Relaxed structures: TiSi3O8

In TiSi3O8, a fraction x of the Ti atoms was replaced by Hf. Every composition used one cell of 24 atoms with 2 of these sites, and the atoms and the lattice relaxed.

HfSi3O8 (C2), relaxed in PBEsol (Quantum ESPRESSO) (doubtful):
{"group": "C2", "cell": {"a": 7.523, "b": 7.592, "c": 7.531, "beta": 90.0}, "sites": [["Hf", "2a", 0, 0.7202, 0], ["O", "4c", 0.0704, 0.8547, 0.793], ["O", "4c", 0.123, 0.1595, 0.6262], ["O", "4c", 0.1279, 0.409, 0.3846], ["O", "4c", 0.1943, 0.5764, 0.085], ["Si", "2b", 0, 0.2816, 0.5], ["Si", "4c", 0.2169, 0.9995, 0.7337]]}
